Relaxed structures: Re2FeCu

A uniaxial stress strained Re2FeCu along [001]. Positive strain is tensile. Indices refer to the conventional cell of the ordered crystal (Pmm2). On the hexagonal axes of the simpler crystal in which Fe and Cu aren't told apart, [001] is of the type <10-10>. The atoms and the rest of the lattice relaxed, so that the only stress is the imposed one.

Re2FeCu (Pmm2), -1.2% uniaxial strain along [001], spin-polarized, relaxed in PBE (VASP):
{"group": "Pmm2", "cell": {"a": 2.686, "b": 4.288, "c": 4.626}, "sites": [["Cu", "1d", 0.5, 0.5, 0.3333], ["Fe", "1b", 0, 0.5, 0.8383], ["Re", "1a", 0, 0, 0.1632], ["Re", "1c", 0.5, 0, 0.6652]]}

Re2FeCu (Pmm2), -2.4% uniaxial strain along [001], spin-polarized, relaxed in PBE (VASP):
{"group": "Pmm2", "cell": {"a": 2.704, "b": 4.292, "c": 4.57}, "sites": [["Cu", "1d", 0.5, 0.5, 0.3316], ["Fe", "1b", 0, 0.5, 0.8363], ["Re", "1a", 0, 0, 0.1652], ["Re", "1c", 0.5, 0, 0.6668]]}

Re2FeCu (Pmm2), -3.6% uniaxial strain along [001], spin-polarized, relaxed in PBE (VASP):
{"group": "Pmm2", "cell": {"a": 2.73, "b": 4.291, "c": 4.514}, "sites": [["Cu", "1d", 0.5, 0.5, 0.3296], ["Fe", "1b", 0, 0.5, 0.8343], ["Re", "1a", 0, 0, 0.1674], ["Re", "1c", 0.5, 0, 0.6687]]}

Re2FeCu (Pmm2), -3.6% uniaxial strain along [001], other dimensions held, spin-polarized, relaxed in PBE (VASP):
{"group": "Pmm2", "cell": {"a": 2.669, "b": 4.282, "c": 4.514}, "sites": [["Cu", "1d", 0.5, 0.5, 0.3316], ["Fe", "1b", 0, 0.5, 0.8359], ["Re", "1a", 0, 0, 0.1656], ["Re", "1c", 0.5, 0, 0.667]]}
